Tetragonal Ba3HfSn2O9 from first principles

Ba3HfSn2O9 was derived from Ba3HfTi2O9 (P4mm; itself made from BaTiO3 by substitution) by replacing Ti by Sn.

Method
Structure relaxed by PBE in the program VASP. Relaxed separately: the machine-learned potential MACE-MPA-0.

Computing times, on virtual CPUs of a shared server
Method | k-points | One run
PBE (VASP) | 8×8×3 | 4 min on 4 CPUs
MACE-MPA-0 | n/a | under 1 s on 1 CPU
One run is the wall time to compute the 15-atom cell from scratch, at fixed geometry with those k-points, plus any analysis of its bands, orbitals and charges, which differs between methods.

In PBE, the valence edge lies off the points of symmetry and was only roughly located, which at times puts the hole mass 10% or more off.

Properties
Property | PBE | MACE-MPA-0
Band gap (eV) | 1.14 | n/a
Formation energy (eV/atom) | −2.580 | −2.730
Volume per atom (Å³) | 14.73 | 14.72
Bulk modulus (GPa) | n/a | 141
Harmonic-mean electron mass (m_e) | 0.228 | n/a
Harmonic-mean hole mass (m_e) | 1.62 | n/a

In PBE the gap is indirect; the valence edge is mainly O p; the conduction edge is mainly Sn s.

Stability
At 0 K, MACE-MPA-0 finds no imaginary vibration in a supercell of 60 atoms.

Structure
The crystal is tetragonal (P4/mmm). Its primitive cell in extended XYZ format, in Å:
15
Lattice="-4.1989 0 0 0 -4.1989 0 0 0 12.5361" pbc="T T T"
O 0 -2.099 0.294
O -2.099 0 0.294
O 0 0 2.39
O 0 -2.099 4.487
O -2.099 0 4.487
O 0 0 6.569
O 0 -2.099 8.659
O -2.099 0 8.659
O 0 0 10.748
Sn 0 0 0.298
Sn 0 0 4.482
Ba -2.099 -2.099 2.39
Ba -2.099 -2.099 6.554
Ba -2.099 -2.099 10.763
Hf 0 0 8.658

Hf has 6 O at 2.09 to 2.10 Å; Sn has 6 O at 2.09 to 2.10 Å.